Relaxed structures: ScAu2

In ScAu2, every Sc atom was replaced by Ti, Y or Zr. Each began in the structure of ScAu2, and the atoms and the lattice relaxed within its symmetry.

TiAu2 (I4/mmm), spin-polarized, relaxed in PBE (GPAW):
{"group": "I4/mmm", "cell": {"a": 3.469, "c": 8.638}, "sites": [["Au", "4e", 0, 0, 0.3358], ["Ti", "2a", 0, 0, 0]]}

YAu2 (I4/mmm), held on the lattice of ScAu2, relaxed in PBE (GPAW):
{"group": "I4/mmm", "cell": {"a": 3.571, "c": 8.838}, "sites": [["Au", "4e", 0, 0, 0.3331], ["Y", "2a", 0, 0, 0]]}
